Relaxed structures: Hf4CN2

One point defect at a time was put into Hf4CN2: C vacancy; Hf vacancy (5-fold site). The perfect cell has 35 atoms. Its lattice was held, and the atoms relaxed.

A neutral C vacancy in Hf4CN2 (I4/mmm), 35-atom cell, relaxed in r2SCAN:
{"group": "I4/m", "cell": {"a": 10.136, "c": 9.237}, "sites": [["C", "8h", 0.1001, 0.3016, 0], ["Hf", "4c", 0, 0.5, 0], ["Hf", "4e", 0, 0, 0.2556], ["Hf", "8h", 0.0986, 0.8017, 0], ["Hf", "8h", 0.1014, 0.8001, 0.5], ["Hf", "16i", 0.0995, 0.2987, 0.2397], ["N", "4d", 0, 0.5, 0.25], ["N", "16i", 0.1006, 0.7994, 0.2518]]}

A neutral C vacancy in Hf4CN2 (I4/mmm), 35-atom cell, relaxed in LDA:
{"group": "I4/m", "cell": {"a": 10.008, "c": 9.088}, "sites": [["C", "8h", 0.1006, 0.3015, 0], ["Hf", "4c", 0, 0.5, 0], ["Hf", "4e", 0, 0, 0.2546], ["Hf", "8h", 0.0991, 0.8005, 0], ["Hf", "8h", 0.1017, 0.7996, 0.5], ["Hf", "16i", 0.0996, 0.299, 0.2403], ["N", "4d", 0, 0.5, 0.25], ["N", "16i", 0.1003, 0.7997, 0.2518]]}

A neutral Hf vacancy (5-fold site) in Hf4CN2 (I4/mmm), 35-atom cell, relaxed in r2SCAN:
{"group": "I4", "cell": {"a": 10.136, "c": 9.237}, "sites": [["C", "2a", 0, 0, 0.4885], ["C", "8c", 0.1, 0.2986, 0.9992], ["Hf", "2a", 0, 0, 0.2565], ["Hf", "4b", 0, 0.5, 0.4984], ["Hf", "8c", 0.0947, 0.2969, 0.2366], ["Hf", "8c", 0.0969, 0.8038, 0.5091], ["Hf", "8c", 0.0985, 0.2951, 0.7595], ["Hf", "8c", 0.1016, 0.7981, 0.9934], ["N", "4b", 0, 0.5, 0.2514], ["N", "8c", 0.1016, 0.8023, 0.2505], ["N", "8c", 0.1054, 0.7891, 0.756]]}

A neutral Hf vacancy (5-fold site) in Hf4CN2 (I4/mmm), 35-atom cell, relaxed in LDA:
{"group": "I4", "cell": {"a": 10.008, "c": 9.088}, "sites": [["C", "2a", 0, 0, 0.4899], ["C", "8c", 0.1, 0.2989, 0.9992], ["Hf", "2a", 0, 0, 0.2566], ["Hf", "4b", 0, 0.5, 0.4984], ["Hf", "8c", 0.0949, 0.2969, 0.2376], ["Hf", "8c", 0.0978, 0.8035, 0.5086], ["Hf", "8c", 0.0989, 0.2957, 0.7591], ["Hf", "8c", 0.1008, 0.7995, 0.9936], ["N", "4b", 0, 0.5, 0.2511], ["N", "8c", 0.1018, 0.8021, 0.251], ["N", "8c", 0.1046, 0.7904, 0.7548]]}
